Relaxed structures: Pb3CdTe4

In Pb3CdTe4, one Cd atom in 4 was replaced by Cu, Ag or Sb. All runs used one cell of 32 atoms, in which the atoms and the lattice relaxed.

Cu substituting for Cd in Pb3CdTe4 (R-3m), 1 in 4, relaxed in PBEsol:
{"group": "R-3m", "cell": {"a": 8.886, "c": 43.587}, "sites": [["Cd", "9e", 0, 0.5, 0], ["Cu", "3a", 0, 0, 0], ["Pb", "3b", 0, 0, 0.5], ["Pb", "6c", 0, 0, 0.2575], ["Pb", "9d", 0, 0.5, 0.5], ["Pb", "18h", 0.0008, 0.5004, 0.7467], ["Te", "6c", 0, 0, 0.1235], ["Te", "6c", 0, 0, 0.3697], ["Te", "18h", 0.0044, 0.5022, 0.8773], ["Te", "18h", 0.017, 0.5085, 0.6322]]}

Ag substituting for Cd in Pb3CdTe4 (R-3m), 1 in 4, relaxed in PBEsol:
{"group": "R-3m", "cell": {"a": 8.927, "c": 43.626}, "sites": [["Ag", "3a", 0, 0, 0], ["Cd", "9e", 0, 0.5, 0], ["Pb", "3b", 0, 0, 0.5], ["Pb", "6c", 0, 0, 0.2558], ["Pb", "9d", 0, 0.5, 0.5], ["Pb", "18h", 0.0005, 0.5002, 0.7468], ["Te", "6c", 0, 0, 0.1235], ["Te", "6c", 0, 0, 0.3701], ["Te", "18h", 0.0017, 0.5009, 0.8769], ["Te", "18h", 0.0042, 0.5021, 0.631]]}
